Relaxed structures: HCuTlSeO5

In HCuTlSeO5, one Tl atom in 4 was replaced by Al, Sn or Pb. All runs used one cell of 36 atoms, in which the atoms and the lattice relaxed.

HCuTlSeO5 (P21/m), spin-polarized, not the ground state, relaxed in rVV10:
{"group": "P2_1/m", "cell": {"a": 4.597, "b": 5.979, "c": 9.1, "beta": 94.56}, "sites": [["Cu", "2a", 0, 0, 0], ["H", "2e", 0.4068, 0.75, 0.0984], ["O", "2e", 0.1937, 0.75, 0.1036], ["O", "2e", 0.2777, 0.25, 0.0715], ["O", "2e", 0.3192, 0.25, 0.3834], ["O", "4f", 0.2913, 0.5159, 0.7764], ["Se", "2e", 0.488, 0.75, 0.7649], ["Tl", "2e", 0.1149, 0.75, 0.391]]}

Al substituting for Tl in HCuTlSeO5 (P21/m), 1 in 4, spin-polarized, not the ground state, relaxed in rVV10:
36
Lattice="-5.0898 5.861 0.0233 -5.0898 -5.861 0.0233 4.3036 0 8.8375" pbc="T T T"
O -4.625 -4.396 0.534
Cu -5.46 -0.094 0.53
Cu -5.46 3.024 0.53
O -3.685 -1.209 0.796
O -3.685 4.14 0.796
H -3.755 1.465 0.853
H -3.796 -4.396 1.045
Al -1.156 1.465 1.162
O -4.615 1.465 1.338
Se -2.73 -1.23 2.2
O -1.553 0.074 2.225
O -1.553 2.856 2.225
Se -2.73 4.16 2.2
O -1.816 -2.636 2.263
O -6.906 -0.295 2.286
O -3.608 -0.987 3.598
O -3.608 3.917 3.598
Tl -5.142 1.465 3.889
Tl -5.787 -1.953 5.132
Tl -0.698 -0.978 5.108
O -1.585 1.465 5.909
O -3.713 -2.983 6.431
O 1.376 0.052 6.408
O -1.346 -4.396 6.615
O -3.78 0.029 6.683
O -3.78 2.902 6.683
Se 2.076 1.465 6.918
Se -2.888 1.465 6.951
Cu -0.297 -2.593 7.639
Cu -5.386 -0.338 7.663
H -2.543 -1.528 7.837
H 2.547 -1.403 7.814
O -1.728 -1.622 8.373
O -1.728 4.552 8.373
O -2.405 1.465 8.593
O 1.958 1.465 8.667

Sn substituting for Tl in HCuTlSeO5 (P21/m), 1 in 4, spin-polarized, not the ground state, relaxed in rVV10:
36
Lattice="-4.5756 6.0224 -0.0079 -4.5756 -6.0224 -0.0079 3.9215 0 9.0289" pbc="T T T"
O -3.236 -1.551 0.657
H -2.724 1.506 0.748
O -3.236 4.562 0.657
O -3.7 1.506 0.854
H -7.385 1.506 0.975
O -3.796 -4.517 1.06
O -5.709 -0.251 1.947
O -5.709 3.263 1.947
Se -2.387 -1.666 2.167
Se -6.962 -1.346 2.159
O -1.873 -0.106 2.586
O -1.873 3.117 2.586
Sn 0.052 1.506 3.241
O -3.432 -2.284 3.353
O -3.432 5.295 3.353
Tl -4.196 1.506 3.468
O -2.018 -4.517 5.447
Tl -5.493 -1.472 5.48
Tl -0.918 -1.539 5.488
O -1.795 1.506 5.568
O -3.776 0.11 6.928
Se -2.839 1.506 6.878
Se 1.687 1.506 6.881
O -3.776 2.901 6.928
O 0.779 0.101 7.046
O 0.779 2.911 7.046
O -1.437 -1.476 8.053
O -1.437 4.487 8.053
H -2.416 -1.488 8.155
H 2.16 -1.524 8.163
O -1.82 -4.517 8.297
O -1.975 1.506 8.394
Cu -0.59 -3.005 8.901
Cu -5.166 -0.006 8.893
Cu -0.61 0.014 8.965
Cu -0.61 2.997 8.965

Pb substituting for Tl in HCuTlSeO5 (P21/m), 1 in 4, spin-polarized, not the ground state, relaxed in rVV10:
36
Lattice="-4.5649 6.0756 -0.0208 -4.5649 -6.0756 -0.0208 3.9385 0 8.9576" pbc="T T T"
O -3.241 -1.562 0.662
O -3.241 4.6 0.662
H -7.327 1.519 0.822
O -3.716 1.519 0.849
H -2.737 1.519 0.82
O -3.744 -4.557 0.961
O -5.742 -0.231 1.949
O -5.742 3.269 1.949
Se -6.939 -1.393 2.144
Se -2.374 -1.645 2.165
O -1.797 -0.09 2.477
O -1.797 3.128 2.477
O -3.415 -2.142 3.4
Tl -4.196 1.519 3.442
Pb 0.156 1.519 3.378
O -3.415 5.18 3.4
O -2.204 -4.557 5.252
Tl -5.531 -1.449 5.437
O -1.673 1.519 5.449
Tl -0.966 -1.589 5.457
O -3.683 0.118 6.742
Se -2.756 1.519 6.739
O -3.683 2.92 6.742
Se 1.655 1.519 6.806
O 0.767 0.106 7.013
O 0.767 2.931 7.013
O -1.419 -1.513 8.018
O -1.419 4.551 8.018
O -1.719 -4.557 8.091
H -2.395 -1.534 8.137
H 2.17 -1.504 8.158
O -1.922 1.519 8.267
Cu -0.551 -3.038 8.846
Cu -5.116 0 8.825
Cu -0.593 0 8.909
Cu -0.593 3.038 8.909
